Relaxed structures: Sc4C2SSe

In Sc4C2SSe, one C atom in 8 was replaced by N, Si or P. All runs used one cell of 32 atoms, in which the atoms and the lattice relaxed.

Sc4C2SSe (P-6m2), relaxed in HSE06:
{"group": "P-6m2", "cell": {"a": 3.469, "c": 12.094}, "sites": [["C", "2i", "2/3", "1/3", 0.2546], ["S", "1d", "1/3", "2/3", 0.5], ["Sc", "2g", 0, 0, 0.3548], ["Sc", "2h", "1/3", "2/3", 0.155], ["Se", "1a", 0, 0, 0]]}

Sc4C2SSe (P-6m2), relaxed in HISS:
{"group": "P-6m2", "cell": {"a": 3.466, "c": 12.074}, "sites": [["C", "2i", "2/3", "1/3", 0.2546], ["S", "1d", "1/3", "2/3", 0.5], ["Sc", "2g", 0, 0, 0.3544], ["Sc", "2h", "1/3", "2/3", 0.1551], ["Se", "1a", 0, 0, 0]]}

N substituting for C in Sc4C2SSe (P-6m2), 1 in 8, relaxed in r2SCAN:
{"group": "P3m1", "cell": {"a": 6.935, "c": 12.074}, "sites": [["C", "1a", 0, 0, 0.7453], ["C", "3d", 0.0001, 0.5, 0.2547], ["C", "3d", 0.5, 0, 0.7454], ["N", "1a", 0, 0, 0.2547], ["S", "1b", "1/3", "2/3", 0.4983], ["S", "3d", 0.3321, 0.166, 0.4986], ["Sc", "1b", "1/3", "2/3", 0.1534], ["Sc", "1b", "1/3", "2/3", 0.8453], ["Sc", "1c", "2/3", "1/3", 0.3567], ["Sc", "1c", "2/3", "1/3", 0.6445], ["Sc", "3d", 0.1666, 0.3332, 0.6447], ["Sc", "3d", 0.1674, 0.3349, 0.355], ["Sc", "3d", 0.3333, 0.1666, 0.845], ["Sc", "3d", 0.3345, 0.1673, 0.1553], ["Se", "1c", "2/3", "1/3", 0.0019], ["Se", "3d", 0.1661, 0.3322, 0.0013]]}

N substituting for C in Sc4C2SSe (P-6m2), 1 in 8, relaxed in PBEsol:
{"group": "P3m1", "cell": {"a": 6.857, "c": 11.976}, "sites": [["C", "1a", 0, 0, 0.7451], ["C", "3d", 0.0001, 0.5, 0.2548], ["C", "3d", 0.5, 0, 0.7452], ["N", "1a", 0, 0, 0.255], ["S", "1b", "1/3", "2/3", 0.4984], ["S", "3d", 0.3322, 0.1661, 0.4987], ["Sc", "1b", "1/3", "2/3", 0.1534], ["Sc", "1b", "1/3", "2/3", 0.8454], ["Sc", "1c", "2/3", "1/3", 0.3573], ["Sc", "1c", "2/3", "1/3", 0.6438], ["Sc", "3d", 0.1666, 0.3333, 0.644], ["Sc", "3d", 0.1671, 0.3343, 0.3555], ["Sc", "3d", 0.3334, 0.1667, 0.845], ["Sc", "3d", 0.3339, 0.167, 0.1554], ["Se", "1c", "2/3", "1/3", 0.0018], ["Se", "3d", 0.1661, 0.3322, 0.0012]]}

N substituting for C in Sc4C2SSe (P-6m2), 1 in 8, relaxed in HSE06:
{"group": "P3m1", "cell": {"a": 6.916, "c": 12.054}, "sites": [["C", "1a", 0, 0, 0.7453], ["C", "3d", 0.0001, 0.5, 0.2547], ["C", "3d", 0.5, 0, 0.7453], ["N", "1a", 0, 0, 0.2548], ["S", "1b", "1/3", "2/3", 0.4983], ["S", "3d", 0.332, 0.166, 0.4985], ["Sc", "1b", "1/3", "2/3", 0.1537], ["Sc", "1b", "1/3", "2/3", 0.8449], ["Sc", "1c", "2/3", "1/3", 0.3564], ["Sc", "1c", "2/3", "1/3", 0.6449], ["Sc", "3d", 0.1666, 0.3332, 0.6451], ["Sc", "3d", 0.1676, 0.3351, 0.3547], ["Sc", "3d", 0.3333, 0.1666, 0.8447], ["Sc", "3d", 0.3348, 0.1674, 0.1555], ["Se", "1c", "2/3", "1/3", 0.0018], ["Se", "3d", 0.1661, 0.3321, 0.0014]]}

N substituting for C in Sc4C2SSe (P-6m2), 1 in 8, relaxed in HISS:
{"group": "P3m1", "cell": {"a": 6.91, "c": 12.032}, "sites": [["C", "1a", 0, 0, 0.7454], ["C", "3d", 0.0001, 0.5, 0.2546], ["C", "3d", 0.5, 0, 0.7454], ["N", "1a", 0, 0, 0.2548], ["S", "1b", "1/3", "2/3", 0.4984], ["S", "3d", 0.3319, 0.166, 0.4984], ["Sc", "1b", "1/3", "2/3", 0.1538], ["Sc", "1b", "1/3", "2/3", 0.8448], ["Sc", "1c", "2/3", "1/3", 0.3561], ["Sc", "1c", "2/3", "1/3", 0.6452], ["Sc", "3d", 0.1666, 0.3332, 0.6454], ["Sc", "3d", 0.1677, 0.3353, 0.3545], ["Sc", "3d", 0.3332, 0.1666, 0.8446], ["Sc", "3d", 0.335, 0.1675, 0.1555], ["Se", "1c", "2/3", "1/3", 0.0017], ["Se", "3d", 0.166, 0.3321, 0.0015]]}

Si substituting for C in Sc4C2SSe (P-6m2), 1 in 8, relaxed in r2SCAN:
{"group": "P3m1", "cell": {"a": 7.048, "c": 12.188}, "sites": [["C", "1a", 0, 0, 0.7456], ["C", "3d", 0.0001, 0.5, 0.7455], ["C", "3d", 0.5001, 0.0001, 0.2546], ["S", "1b", "1/3", "2/3", 0.5061], ["S", "3d", 0.334, 0.167, 0.5019], ["Sc", "1b", "1/3", "2/3", 0.1549], ["Sc", "1b", "1/3", "2/3", 0.8446], ["Sc", "1c", "2/3", "1/3", 0.3553], ["Sc", "1c", "2/3", "1/3", 0.6454], ["Sc", "3d", 0.1656, 0.3313, 0.6463], ["Sc", "3d", 0.1773, 0.3545, 0.3621], ["Sc", "3d", 0.3311, 0.1656, 0.8439], ["Sc", "3d", 0.3555, 0.1778, 0.1476], ["Se", "1c", "2/3", "1/3", 0.9928], ["Se", "3d", 0.167, 0.3339, 0.9985], ["Si", "1a", 0, 0, 0.2538]]}

Si substituting for C in Sc4C2SSe (P-6m2), 1 in 8, relaxed in PBEsol:
{"group": "P3m1", "cell": {"a": 6.958, "c": 12.09}, "sites": [["C", "1a", 0, 0, 0.7454], ["C", "3d", 0, 0.5, 0.7454], ["C", "3d", 0.5001, 0.0002, 0.2548], ["S", "1b", "1/3", "2/3", 0.5067], ["S", "3d", 0.3336, 0.1668, 0.5015], ["Sc", "1b", "1/3", "2/3", 0.1557], ["Sc", "1b", "1/3", "2/3", 0.8442], ["Sc", "1c", "2/3", "1/3", 0.3556], ["Sc", "1c", "2/3", "1/3", 0.6447], ["Sc", "3d", 0.1655, 0.3311, 0.6456], ["Sc", "3d", 0.1775, 0.355, 0.3638], ["Sc", "3d", 0.3309, 0.1654, 0.8436], ["Sc", "3d", 0.3565, 0.1782, 0.1468], ["Se", "1c", "2/3", "1/3", 0.9923], ["Se", "3d", 0.1669, 0.3338, 0.9989], ["Si", "1a", 0, 0, 0.2538]]}

Si substituting for C in Sc4C2SSe (P-6m2), 1 in 8, relaxed in HSE06:
{"group": "P3m1", "cell": {"a": 7.035, "c": 12.164}, "sites": [["C", "1a", 0, 0, 0.7455], ["C", "3d", 0.0001, 0.5001, 0.7455], ["C", "3d", 0.5001, 0.0001, 0.2547], ["S", "1b", "1/3", "2/3", 0.5058], ["S", "3d", 0.334, 0.167, 0.5019], ["Sc", "1b", "1/3", "2/3", 0.1549], ["Sc", "1b", "1/3", "2/3", 0.8444], ["Sc", "1c", "2/3", "1/3", 0.355], ["Sc", "1c", "2/3", "1/3", 0.6458], ["Sc", "3d", 0.1656, 0.3313, 0.6468], ["Sc", "3d", 0.1773, 0.3546, 0.3612], ["Sc", "3d", 0.3311, 0.1656, 0.8437], ["Sc", "3d", 0.3556, 0.1778, 0.1482], ["Se", "1c", "2/3", "1/3", 0.993], ["Se", "3d", 0.1669, 0.3339, 0.9986], ["Si", "1a", 0, 0, 0.2538]]}

Si substituting for C in Sc4C2SSe (P-6m2), 1 in 8, relaxed in HISS:
{"group": "P3m1", "cell": {"a": 7.031, "c": 12.145}, "sites": [["C", "1a", 0, 0, 0.7456], ["C", "3d", 0.0001, 0.5001, 0.7456], ["C", "3d", 0.5001, 0.0001, 0.2546], ["S", "1b", "1/3", "2/3", 0.5056], ["S", "3d", 0.3341, 0.167, 0.502], ["Sc", "1b", "1/3", "2/3", 0.1547], ["Sc", "1b", "1/3", "2/3", 0.8444], ["Sc", "1c", "2/3", "1/3", 0.3549], ["Sc", "1c", "2/3", "1/3", 0.6461], ["Sc", "3d", 0.1657, 0.3313, 0.6471], ["Sc", "3d", 0.1773, 0.3546, 0.3606], ["Sc", "3d", 0.3312, 0.1656, 0.8436], ["Sc", "3d", 0.3554, 0.1777, 0.1485], ["Se", "1c", "2/3", "1/3", 0.9932], ["Se", "3d", 0.1669, 0.3339, 0.9985], ["Si", "1a", 0, 0, 0.2538]]}

P substituting for C in Sc4C2SSe (P-6m2), 1 in 8, relaxed in r2SCAN:
{"group": "P3m1", "cell": {"a": 7.033, "c": 12.142}, "sites": [["C", "1a", 0, 0, 0.7455], ["C", "3d", 0, 0.5, 0.2546], ["C", "3d", 0, 0.5, 0.7456], ["P", "1a", 0, 0, 0.2542], ["S", "1b", "1/3", "2/3", 0.5051], ["S", "3d", 0.3333, 0.1666, 0.5006], ["Sc", "1b", "1/3", "2/3", 0.1533], ["Sc", "1b", "1/3", "2/3", 0.8449], ["Sc", "1c", "2/3", "1/3", 0.3569], ["Sc", "1c", "2/3", "1/3", 0.6451], ["Sc", "3d", 0.1657, 0.3314, 0.6462], ["Sc", "3d", 0.1773, 0.3546, 0.3607], ["Sc", "3d", 0.3313, 0.1657, 0.8439], ["Sc", "3d", 0.3552, 0.1776, 0.1491], ["Se", "1c", "2/3", "1/3", 0.9941], ["Se", "3d", 0.1665, 0.333, 0.9998]]}

P substituting for C in Sc4C2SSe (P-6m2), 1 in 8, relaxed in PBEsol:
{"group": "P3m1", "cell": {"a": 6.953, "c": 12.036}, "sites": [["C", "1a", 0, 0, 0.7452], ["C", "3d", 0, 0.5, 0.2548], ["C", "3d", 0, 0.5, 0.7454], ["P", "1a", 0, 0, 0.2543], ["S", "1b", "1/3", "2/3", 0.5058], ["S", "3d", 0.3331, 0.1665, 0.5005], ["Sc", "1b", "1/3", "2/3", 0.1536], ["Sc", "1b", "1/3", "2/3", 0.8449], ["Sc", "1c", "2/3", "1/3", 0.3572], ["Sc", "1c", "2/3", "1/3", 0.6445], ["Sc", "3d", 0.1657, 0.3314, 0.6455], ["Sc", "3d", 0.1771, 0.3542, 0.3615], ["Sc", "3d", 0.3312, 0.1656, 0.8439], ["Sc", "3d", 0.3551, 0.1775, 0.1489], ["Se", "1c", "2/3", "1/3", 0.9935], ["Se", "3d", 0.1665, 0.3329, 0.9998]]}

P substituting for C in Sc4C2SSe (P-6m2), 1 in 8, relaxed in HSE06:
{"group": "P3m1", "cell": {"a": 7.015, "c": 12.12}, "sites": [["C", "1a", 0, 0, 0.7454], ["C", "3d", 0, 0.5, 0.2547], ["C", "3d", 0.0001, 0.5, 0.7455], ["P", "1a", 0, 0, 0.2542], ["S", "1b", "1/3", "2/3", 0.505], ["S", "3d", 0.3331, 0.1666, 0.5004], ["Sc", "1b", "1/3", "2/3", 0.1536], ["Sc", "1b", "1/3", "2/3", 0.8447], ["Sc", "1c", "2/3", "1/3", 0.3566], ["Sc", "1c", "2/3", "1/3", 0.6454], ["Sc", "3d", 0.1657, 0.3314, 0.6465], ["Sc", "3d", 0.1775, 0.3549, 0.3603], ["Sc", "3d", 0.3313, 0.1657, 0.8435], ["Sc", "3d", 0.3555, 0.1778, 0.1495], ["Se", "1c", "2/3", "1/3", 0.9941], ["Se", "3d", 0.1664, 0.3329, 0.9999]]}

P substituting for C in Sc4C2SSe (P-6m2), 1 in 8, relaxed in HISS:
{"group": "P3m1", "cell": {"a": 7.009, "c": 12.1}, "sites": [["C", "1a", 0, 0, 0.7455], ["C", "3d", 0, 0.5, 0.2546], ["C", "3d", 0.0001, 0.5, 0.7456], ["P", "1a", 0, 0, 0.2542], ["S", "1b", "1/3", "2/3", 0.5048], ["S", "3d", 0.3332, 0.1666, 0.5004], ["Sc", "1b", "1/3", "2/3", 0.1536], ["Sc", "1b", "1/3", "2/3", 0.8446], ["Sc", "1c", "2/3", "1/3", 0.3563], ["Sc", "1c", "2/3", "1/3", 0.6457], ["Sc", "3d", 0.1657, 0.3314, 0.6468], ["Sc", "3d", 0.1776, 0.3551, 0.3599], ["Sc", "3d", 0.3314, 0.1657, 0.8434], ["Sc", "3d", 0.3557, 0.1778, 0.1496], ["Se", "1c", "2/3", "1/3", 0.9943], ["Se", "3d", 0.1664, 0.3329, 0]]}
